Relaxed structures: InBPAs

One point defect at a time was put into InBPAs: As-on-P antisite; In vacancy. The perfect cell has 36 atoms. Its lattice was held, and the atoms relaxed.

A neutral As-on-P antisite in InBPAs (P3m1), 36-atom cell, relaxed in PBEsol (VASP):
{"group": "R3m", "cell": {"a": 11.138, "c": 19.178}, "sites": [["As", "3a", 0, 0, 0.0592], ["As", "9b", 0.2219, 0.4437, 0.5286], ["As", "9b", 0.222, 0.444, 0.8635], ["As", "9b", 0.222, 0.111, 0.5292], ["B", "3a", 0, 0, 0.1662], ["B", "3a", 0, 0, 0.4952], ["B", "3a", 0, 0, 0.8286], ["B", "18c", 0.0002, 0.3335, 0.1619], ["In", "9b", 0.2191, 0.4382, 0.6635], ["In", "9b", 0.2219, 0.4438, 0.9989], ["In", "9b", 0.2222, 0.4443, 0.3318], ["P", "3a", 0, 0, 0.3935], ["P", "3a", 0, 0, 0.7269], ["P", "18c", 0.0001, 0.3339, 0.0604]]}

A neutral In vacancy in InBPAs (P3m1), 36-atom cell, relaxed in PBEsol (VASP):
{"group": "R3m", "cell": {"a": 11.138, "c": 19.178}, "sites": [["As", "3a", 0, 0, 0.0925], ["As", "3a", 0, 0, 0.4257], ["As", "3a", 0, 0, 0.7497], ["As", "18c", 0.0006, 0.3366, 0.7503], ["B", "9b", 0.1075, 0.215, 0.3832], ["B", "9b", 0.1084, 0.2167, 0.0488], ["B", "9b", 0.1095, 0.5548, 0.3837], ["In", "3a", 0, 0, 0.5609], ["In", "3a", 0, 0, 0.8846], ["In", "18c", 0.0067, 0.3202, 0.2215], ["P", "9b", 0.082, 0.1639, 0.2838], ["P", "9b", 0.1026, 0.5513, 0.2817], ["P", "9b", 0.1094, 0.5547, 0.6138]]}
